Relaxed structures: Ta3Ru2Al

In Ta3Ru2Al, every Al atom was replaced by Ti, Ga or W. Each began in the structure of Ta3Ru2Al, and the atoms and the lattice relaxed within its symmetry.

Ta3Ru2Al (P4/mmm), relaxed in AM05 (SIESTA):
{"group": "P4/mmm", "cell": {"a": 2.97, "c": 10.856}, "sites": [["Al", "1b", 0, 0, 0.5], ["Ru", "2g", 0, 0, 0.1469], ["Ta", "1c", 0.5, 0.5, 0], ["Ta", "2h", 0.5, 0.5, 0.3168]]}

Ta3Ru2Ti (P4/mmm), relaxed in r2SCAN (our DFT code):
{"group": "P4/mmm", "cell": {"a": 3.148, "c": 9.784}, "sites": [["Ru", "2g", 0, 0, 0.1583], ["Ta", "1c", 0.5, 0.5, 0], ["Ta", "2h", 0.5, 0.5, 0.3272], ["Ti", "1b", 0, 0, 0.5]]}

Ta3Ru2Ga (P4/mmm), relaxed in r2SCAN (our DFT code):
{"group": "P4/mmm", "cell": {"a": 2.982, "c": 10.885}, "sites": [["Ga", "1b", 0, 0, 0.5], ["Ru", "2g", 0, 0, 0.1462], ["Ta", "1c", 0.5, 0.5, 0], ["Ta", "2h", 0.5, 0.5, 0.3182]]}

Ta3Ru2W (P4/mmm), relaxed in AM05 (SIESTA):
{"group": "P4/mmm", "cell": {"a": 3.172, "c": 9.443}, "sites": [["Ru", "2g", 0, 0, 0.161], ["Ta", "1c", 0.5, 0.5, 0], ["Ta", "2h", 0.5, 0.5, 0.3346], ["W", "1b", 0, 0, 0.5]]}
